Relaxed structures: VMoSSeTe2

Hydrostatic pressure was applied to VMoSSeTe2. The atoms and the lattice relaxed at each pressure.

VMoSSeTe2 (P3m1), spin-polarized, relaxed in PBE+D3(BJ):
{"group": "P3m1", "cell": {"a": 3.363, "c": 25.587}, "sites": [["Mo", "1b", "1/3", "2/3", 0.6247], ["Mo", "1c", "2/3", "1/3", 0.8827], ["S", "1b", "1/3", "2/3", 0.4345], ["S", "1b", "1/3", "2/3", 0.9395], ["Se", "1c", "2/3", "1/3", 0.1894], ["Se", "1c", "2/3", "1/3", 0.6882], ["Te", "1b", "1/3", "2/3", 0.3099], ["Te", "1b", "1/3", "2/3", 0.8083], ["Te", "1c", "2/3", "1/3", 0.0581], ["Te", "1c", "2/3", "1/3", 0.5509], ["V", "1b", "1/3", "2/3", 0.1306], ["V", "1c", "2/3", "1/3", 0.3832]]}

VMoSSeTe2 (P3m1), at 0.5 GPa, spin-polarized, relaxed in PBE+D3(BJ):
{"group": "P3m1", "cell": {"a": 3.356, "c": 25.439}, "sites": [["Mo", "1b", "1/3", "2/3", 0.6248], ["Mo", "1c", "2/3", "1/3", 0.8829], ["S", "1b", "1/3", "2/3", 0.4348], ["S", "1b", "1/3", "2/3", 0.94], ["Se", "1c", "2/3", "1/3", 0.1898], ["Se", "1c", "2/3", "1/3", 0.6887], ["Te", "1b", "1/3", "2/3", 0.3094], ["Te", "1b", "1/3", "2/3", 0.808], ["Te", "1c", "2/3", "1/3", 0.0577], ["Te", "1c", "2/3", "1/3", 0.5505], ["V", "1b", "1/3", "2/3", 0.1306], ["V", "1c", "2/3", "1/3", 0.3831]]}

VMoSSeTe2 (P3m1), at 1 GPa, spin-polarized, relaxed in PBE+D3(BJ):
{"group": "P3m1", "cell": {"a": 3.349, "c": 25.311}, "sites": [["Mo", "1b", "1/3", "2/3", 0.6248], ["Mo", "1c", "2/3", "1/3", 0.883], ["S", "1b", "1/3", "2/3", 0.435], ["S", "1b", "1/3", "2/3", 0.9404], ["Se", "1c", "2/3", "1/3", 0.1901], ["Se", "1c", "2/3", "1/3", 0.689], ["Te", "1b", "1/3", "2/3", 0.309], ["Te", "1b", "1/3", "2/3", 0.8077], ["Te", "1c", "2/3", "1/3", 0.0573], ["Te", "1c", "2/3", "1/3", 0.55], ["V", "1b", "1/3", "2/3", 0.1306], ["V", "1c", "2/3", "1/3", 0.3831]]}

VMoSSeTe2 (P3m1), at 1.5 GPa, spin-polarized, relaxed in PBE+D3(BJ):
{"group": "P3m1", "cell": {"a": 3.342, "c": 25.195}, "sites": [["Mo", "1b", "1/3", "2/3", 0.6249], ["Mo", "1c", "2/3", "1/3", 0.8831], ["S", "1b", "1/3", "2/3", 0.4352], ["S", "1b", "1/3", "2/3", 0.9408], ["Se", "1c", "2/3", "1/3", 0.1903], ["Se", "1c", "2/3", "1/3", 0.6894], ["Te", "1b", "1/3", "2/3", 0.3086], ["Te", "1b", "1/3", "2/3", 0.8074], ["Te", "1c", "2/3", "1/3", 0.057], ["Te", "1c", "2/3", "1/3", 0.5497], ["V", "1b", "1/3", "2/3", 0.1305], ["V", "1c", "2/3", "1/3", 0.383]]}
